Relaxed structures: KLa2TaO6

In KLa2TaO6, one Ta atom in 4 was replaced by Ti, Mo or W. All runs used one cell of 40 atoms, in which the atoms and the lattice relaxed.

KLa2TaO6 (R3), relaxed in HSE06:
{"group": "R3", "cell": {"a": 6.078, "c": 14.47}, "sites": [["K", "3a", 0, 0, 0.2482], ["La", "3a", 0, 0, 0.7222], ["La", "3a", 0, 0, 0.9974], ["O", "9b", 0.0488, 0.5847, 0.2543], ["O", "9b", 0.0776, 0.3744, 0.0909], ["Ta", "3a", 0, 0, 0.4969]]}

KLa2TaO6 (R3), relaxed in r2SCAN+D3(BJ)-ATM:
{"group": "R3", "cell": {"a": 6.08, "c": 14.376}, "sites": [["K", "3a", 0, 0, 0.2488], ["La", "3a", 0, 0, 0.7251], ["La", "3a", 0, 0, 0.9981], ["O", "9b", 0.0482, 0.5874, 0.2536], ["O", "9b", 0.0775, 0.3742, 0.09], ["Ta", "3a", 0, 0, 0.4972]]}

Ti substituting for Ta in KLa2TaO6 (R3), 1 in 4, spin-polarized, relaxed in HSE06:
{"group": "R3", "cell": {"a": 12.14, "c": 14.431}, "sites": [["K", "3a", 0, 0, 0.2492], ["K", "9b", 0.1663, 0.3337, 0.5814], ["La", "3a", 0, 0, 0.72], ["La", "3a", 0, 0, 0.9979], ["La", "9b", 0.0029, 0.5023, 0.9993], ["La", "9b", 0.1674, 0.3351, 0.057], ["O", "9b", 0.019, 0.8732, 0.4243], ["O", "9b", 0.0195, 0.3734, 0.4234], ["O", "9b", 0.0198, 0.814, 0.7574], ["O", "9b", 0.0649, 0.6908, 0.9214], ["O", "9b", 0.0655, 0.1916, 0.9213], ["O", "9b", 0.1251, 0.435, 0.9202], ["O", "9b", 0.1382, 0.0398, 0.5868], ["O", "9b", 0.1839, 0.7045, 0.7579], ["Ta", "9b", 0.0003, 0.5005, 0.4971], ["Ti", "3a", 0, 0, 0.4904]]}

Ti substituting for Ta in KLa2TaO6 (R3), 1 in 4, spin-polarized, relaxed in PBEsol:
{"group": "R3", "cell": {"a": 12.104, "c": 14.296}, "sites": [["K", "3a", 0, 0, 0.2501], ["K", "9b", 0.0017, 0.5, 0.2479], ["La", "3a", 0, 0, 0.7182], ["La", "3a", 0, 0, 0.9985], ["La", "9b", 0.0013, 0.5014, 0.9987], ["La", "9b", 0.1673, 0.3356, 0.0582], ["O", "9b", 0.019, 0.815, 0.7573], ["O", "9b", 0.0197, 0.3731, 0.4226], ["O", "9b", 0.0201, 0.8731, 0.4235], ["O", "9b", 0.0634, 0.6913, 0.9223], ["O", "9b", 0.0639, 0.192, 0.9228], ["O", "9b", 0.1265, 0.4367, 0.9204], ["O", "9b", 0.1418, 0.0429, 0.5853], ["O", "9b", 0.1832, 0.7033, 0.7577], ["Ta", "9b", 0.0007, 0.5007, 0.4971], ["Ti", "3a", 0, 0, 0.4915]]}

Ti substituting for Ta in KLa2TaO6 (R3), 1 in 4, spin-polarized, relaxed in r2SCAN:
{"group": "R3", "cell": {"a": 12.17, "c": 14.381}, "sites": [["K", "3a", 0, 0, 0.2497], ["K", "9b", 0.0003, 0.4995, 0.2483], ["La", "3a", 0, 0, 0.7211], ["La", "3a", 0, 0, 0.9982], ["La", "9b", 0.0022, 0.502, 0.9993], ["La", "9b", 0.1671, 0.3349, 0.0592], ["O", "9b", 0.0192, 0.873, 0.4243], ["O", "9b", 0.0198, 0.3739, 0.4226], ["O", "9b", 0.0198, 0.8141, 0.757], ["O", "9b", 0.064, 0.6909, 0.9211], ["O", "9b", 0.0644, 0.1918, 0.9213], ["O", "9b", 0.126, 0.4364, 0.9194], ["O", "9b", 0.1398, 0.0396, 0.5862], ["O", "9b", 0.184, 0.7046, 0.7574], ["Ta", "9b", 0.0004, 0.5006, 0.4973], ["Ti", "3a", 0, 0, 0.4911]]}

Ti substituting for Ta in KLa2TaO6 (R3), 1 in 4, spin-polarized, relaxed in r2SCAN+D3(BJ)-ATM:
{"group": "R3", "cell": {"a": 12.144, "c": 14.328}, "sites": [["K", "3a", 0, 0, 0.2497], ["K", "9b", 0.0004, 0.4996, 0.2484], ["La", "3a", 0, 0, 0.7218], ["La", "3a", 0, 0, 0.9984], ["La", "9b", 0.0021, 0.502, 0.9994], ["La", "9b", 0.167, 0.335, 0.0601], ["O", "9b", 0.0192, 0.8728, 0.4242], ["O", "9b", 0.0197, 0.8143, 0.7569], ["O", "9b", 0.0198, 0.3738, 0.4223], ["O", "9b", 0.0634, 0.6909, 0.921], ["O", "9b", 0.0637, 0.1918, 0.9213], ["O", "9b", 0.1264, 0.4371, 0.9191], ["O", "9b", 0.1399, 0.0393, 0.586], ["O", "9b", 0.1838, 0.7043, 0.7572], ["Ta", "9b", 0.0004, 0.5005, 0.4974], ["Ti", "3a", 0, 0, 0.4913]]}

Mo substituting for Ta in KLa2TaO6 (R3), 1 in 4, spin-polarized, relaxed in HSE06:
{"group": "R3", "cell": {"a": 12.151, "c": 14.385}, "sites": [["K", "3a", 0, 0, 0.2517], ["K", "9b", 0.0014, 0.4999, 0.2487], ["La", "3a", 0, 0, 0.7171], ["La", "3a", 0, 0, 0.9986], ["La", "9b", 0.001, 0.5018, 0.9982], ["La", "9b", 0.166, 0.3346, 0.0582], ["Mo", "3a", 0, 0, 0.4964], ["O", "9b", 0.0193, 0.8746, 0.4231], ["O", "9b", 0.0198, 0.3131, 0.7569], ["O", "9b", 0.0207, 0.8181, 0.7574], ["O", "9b", 0.0643, 0.1919, 0.9232], ["O", "9b", 0.065, 0.6926, 0.9224], ["O", "9b", 0.1249, 0.4354, 0.92], ["O", "9b", 0.146, 0.0468, 0.5811], ["O", "9b", 0.1829, 0.705, 0.7583], ["Ta", "9b", 0.001, 0.5002, 0.4979]]}

Mo substituting for Ta in KLa2TaO6 (R3), 1 in 4, spin-polarized, relaxed in PBEsol:
{"group": "R3", "cell": {"a": 12.118, "c": 14.264}, "sites": [["K", "3a", 0, 0, 0.2523], ["K", "9b", 0.001, 0.4996, 0.2492], ["La", "3a", 0, 0, 0.7164], ["La", "3a", 0, 0, 0.9993], ["La", "9b", 0.0012, 0.5019, 0.999], ["La", "9b", 0.1659, 0.3346, 0.0592], ["Mo", "3a", 0, 0, 0.4964], ["O", "9b", 0.0192, 0.3132, 0.7562], ["O", "9b", 0.0194, 0.8745, 0.4219], ["O", "9b", 0.0203, 0.8185, 0.7567], ["O", "9b", 0.0633, 0.192, 0.924], ["O", "9b", 0.0635, 0.6922, 0.9227], ["O", "9b", 0.1259, 0.4366, 0.9203], ["O", "9b", 0.1472, 0.0462, 0.5803], ["O", "9b", 0.1829, 0.7042, 0.7577], ["Ta", "9b", 0.001, 0.5003, 0.4978]]}

Mo substituting for Ta in KLa2TaO6 (R3), 1 in 4, spin-polarized, relaxed in r2SCAN:
{"group": "R3", "cell": {"a": 12.181, "c": 14.347}, "sites": [["K", "3a", 0, 0, 0.2521], ["K", "9b", 0.0012, 0.4999, 0.2493], ["La", "3a", 0, 0, 0.719], ["La", "3a", 0, 0, 0.999], ["La", "9b", 0.0012, 0.5019, 0.999], ["La", "9b", 0.1657, 0.3344, 0.0604], ["Mo", "3a", 0, 0, 0.4967], ["O", "9b", 0.0194, 0.8743, 0.4224], ["O", "9b", 0.0199, 0.313, 0.7563], ["O", "9b", 0.0209, 0.818, 0.7569], ["O", "9b", 0.0634, 0.1919, 0.9228], ["O", "9b", 0.0639, 0.6924, 0.9218], ["O", "9b", 0.1257, 0.4365, 0.9193], ["O", "9b", 0.1467, 0.0458, 0.5805], ["O", "9b", 0.1832, 0.7052, 0.7577], ["Ta", "9b", 0.0009, 0.5001, 0.4981]]}

Mo substituting for Ta in KLa2TaO6 (R3), 1 in 4, spin-polarized, relaxed in r2SCAN+D3(BJ)-ATM:
{"group": "R3", "cell": {"a": 12.157, "c": 14.292}, "sites": [["K", "3a", 0, 0, 0.252], ["K", "9b", 0.0014, 0.4999, 0.2494], ["La", "3a", 0, 0, 0.7197], ["La", "3a", 0, 0, 0.9992], ["La", "9b", 0.0012, 0.502, 0.9991], ["La", "9b", 0.1656, 0.3343, 0.0615], ["Mo", "3a", 0, 0, 0.4967], ["O", "9b", 0.0192, 0.8741, 0.4221], ["O", "9b", 0.0198, 0.3128, 0.7559], ["O", "9b", 0.0208, 0.8182, 0.7567], ["O", "9b", 0.0626, 0.1919, 0.9229], ["O", "9b", 0.0633, 0.6924, 0.9218], ["O", "9b", 0.1261, 0.4373, 0.9189], ["O", "9b", 0.147, 0.0456, 0.5801], ["O", "9b", 0.1831, 0.7049, 0.7575], ["Ta", "9b", 0.0009, 0.5001, 0.4983]]}

W substituting for Ta in KLa2TaO6 (R3), 1 in 4, spin-polarized, relaxed in HSE06:
{"group": "R3", "cell": {"a": 12.159, "c": 14.377}, "sites": [["K", "3a", 0, 0, 0.252], ["K", "9b", 0.1662, 0.3337, 0.5822], ["La", "3a", 0, 0, 0.7168], ["La", "3a", 0, 0, 0.9988], ["La", "9b", 0.0011, 0.5014, 0.9983], ["La", "9b", 0.1665, 0.3349, 0.0582], ["O", "9b", 0.0197, 0.3733, 0.4237], ["O", "9b", 0.0205, 0.8751, 0.4233], ["O", "9b", 0.0209, 0.8183, 0.7571], ["O", "9b", 0.0648, 0.6921, 0.9222], ["O", "9b", 0.0649, 0.1919, 0.9231], ["O", "9b", 0.1254, 0.4351, 0.9203], ["O", "9b", 0.1469, 0.0451, 0.5804], ["O", "9b", 0.1828, 0.705, 0.7582], ["Ta", "9b", 0.001, 0.5003, 0.4979], ["W", "3a", 0, 0, 0.4974]]}

W substituting for Ta in KLa2TaO6 (R3), 1 in 4, spin-polarized, relaxed in PBEsol:
{"group": "R3", "cell": {"a": 12.125, "c": 14.26}, "sites": [["K", "3a", 0, 0, 0.2521], ["K", "9b", 0.1663, 0.3342, 0.5828], ["La", "3a", 0, 0, 0.7162], ["La", "3a", 0, 0, 0.9995], ["La", "9b", 0.001, 0.5013, 0.999], ["La", "9b", 0.1663, 0.3349, 0.0592], ["O", "9b", 0.0197, 0.3728, 0.4229], ["O", "9b", 0.0203, 0.8184, 0.7567], ["O", "9b", 0.0208, 0.8758, 0.422], ["O", "9b", 0.0634, 0.6918, 0.9228], ["O", "9b", 0.064, 0.192, 0.9241], ["O", "9b", 0.1262, 0.4364, 0.9207], ["O", "9b", 0.1479, 0.0446, 0.5791], ["O", "9b", 0.1827, 0.7039, 0.7578], ["Ta", "9b", 0.0009, 0.5004, 0.4978], ["W", "3a", 0, 0, 0.4972]]}

W substituting for Ta in KLa2TaO6 (R3), 1 in 4, spin-polarized, relaxed in r2SCAN:
{"group": "R3", "cell": {"a": 12.189, "c": 14.333}, "sites": [["K", "3a", 0, 0, 0.2522], ["K", "9b", 0.1663, 0.334, 0.5828], ["La", "3a", 0, 0, 0.718], ["La", "3a", 0, 0, 0.9994], ["La", "9b", 0.001, 0.5013, 0.9989], ["La", "9b", 0.1663, 0.3349, 0.0606], ["O", "9b", 0.0198, 0.3736, 0.423], ["O", "9b", 0.021, 0.8182, 0.7567], ["O", "9b", 0.0211, 0.8758, 0.4226], ["O", "9b", 0.0637, 0.6918, 0.9219], ["O", "9b", 0.0641, 0.1921, 0.9231], ["O", "9b", 0.1263, 0.4364, 0.9198], ["O", "9b", 0.1476, 0.0442, 0.5789], ["O", "9b", 0.1829, 0.7049, 0.7578], ["Ta", "9b", 0.0009, 0.5003, 0.4982], ["W", "3a", 0, 0, 0.4974]]}

W substituting for Ta in KLa2TaO6 (R3), 1 in 4, spin-polarized, relaxed in r2SCAN+D3(BJ)-ATM:
{"group": "R3", "cell": {"a": 12.164, "c": 14.279}, "sites": [["K", "3a", 0, 0, 0.252], ["K", "9b", 0.1663, 0.3339, 0.5829], ["La", "3a", 0, 0, 0.7187], ["La", "3a", 0, 0, 0.9995], ["La", "9b", 0.001, 0.5014, 0.9992], ["La", "9b", 0.1662, 0.3348, 0.0616], ["O", "9b", 0.0199, 0.3736, 0.4227], ["O", "9b", 0.0209, 0.8183, 0.7565], ["O", "9b", 0.021, 0.8756, 0.4224], ["O", "9b", 0.063, 0.6917, 0.9218], ["O", "9b", 0.0635, 0.1921, 0.9231], ["O", "9b", 0.1267, 0.4371, 0.9195], ["O", "9b", 0.1479, 0.0439, 0.5786], ["O", "9b", 0.1828, 0.7047, 0.7576], ["Ta", "9b", 0.0008, 0.5003, 0.4983], ["W", "3a", 0, 0, 0.4974]]}
